Relaxed structures: InSn

The crystal structure of InSn was changed from C2/m to NiAs type, CsCl type or CuPt type. The composition was held, and the atoms and the lattice relaxed within each structure's symmetry.

InSn (P63/mmc), relaxed in PBEsol (GPAW):
{"group": "P6_3/mmc", "cell": {"a": 4.447, "c": 6.533}, "sites": [["In", "2a", 0, 0, 0], ["Sn", "2c", "1/3", "2/3", 0.25]]}

InSn (R-3m), relaxed in PBEsol (GPAW):
{"group": "R-3m", "cell": {"a": 3.349, "c": 15.982}, "sites": [["In", "3a", 0, 0, 0], ["Sn", "3b", 0, 0, 0.5]]}
